Na3SH (Pm-3m)

Na3SH was built from Li3SH (Pm-3m) by replacing Li by Na.

How was it computed?
PBEsol: plane-wave DFT (Quantum ESPRESSO), gave the structure
HSE06: hybrid DFT (VASP), relaxed for itself
PET-OMat-S: machine-learned potential, relaxed for itself

Computing times, on virtual CPUs of a shared Intel Xeon server
Method | k-points | One run
PBEsol (Quantum ESPRESSO) | 7×7×7 | 39 s on 1 CPU
SCAN+rVV10 (VASP) | 7×7×7 | not given
r2SCAN (VASP) | 7×7×7 | not given
DD-RSH-CAM (VASP) | 4×4×4 | not given
HSE06 (VASP) | 4×4×4 | not given
PET-OMat-S | n/a | under 1 s on 1 CPU
One run is the wall time to compute the 5-atom cell from scratch, at fixed geometry with those k-points, plus any analysis of its bands, orbitals and charges, which differs between methods. One run of DD-RSH-CAM (VASP) leaves out the run for its permittivity. Semilocal runs correct the energies, forces and stresses of HSE06 (VASP) for a coarse k-mesh, and a single run's time leaves them out.

A machine-learned potential finds that this structure, once disturbed, distorts and gains at least 23 meV per atom. The formation energy's elemental references include the S8 molecule. The HSE06 k-mesh is coarse, which can put its gap about 0.05 eV off.

Where are the atoms?
The crystal is cubic (Pm-3m). Its primitive cell in extended XYZ format, in Å:
5
Lattice="4.3776 0 0 0 4.3776 0 0 0 4.3776" pbc="T T T"
H 2.189 2.189 2.189
Na 0 2.189 2.189
Na 2.189 0 2.189
Na 2.189 2.189 0
S 0 0 0

Na has 2 H at 2.19 and 4 S at 3.10 Å.

What does the calculation predict?
Property | PBEsol | HSE06 | PET-OMat-S
Band gap (eV) | 3.20 | 4.30 | n/a
Formation energy (eV/atom) | −0.676 | −0.719 | −0.670
Volume per atom (Å³) | 16.78 | 16.97 | 17.39
Mean static permittivity | 14.9 | n/a | n/a
Bulk modulus (GPa) | 31 | n/a | 29
Harmonic-mean electron mass (m_e) | 0.362 | 0.367 | n/a

In PBEsol the gap is indirect; the valence edge is mainly S p. In VASP, PBEsol gives a mean static permittivity of 16.2.

What has been measured?
A sample of this composition has been made, with a cell that fits Pnma (Gao et al., 2021).

What is known of its stability?
At 0 K, PBEsol in the program VASP finds no imaginary vibration at the zone centre, though PET-OMat-S finds it unstable, with imaginary vibration in a supercell of 40 atoms (down to 68i cm⁻¹).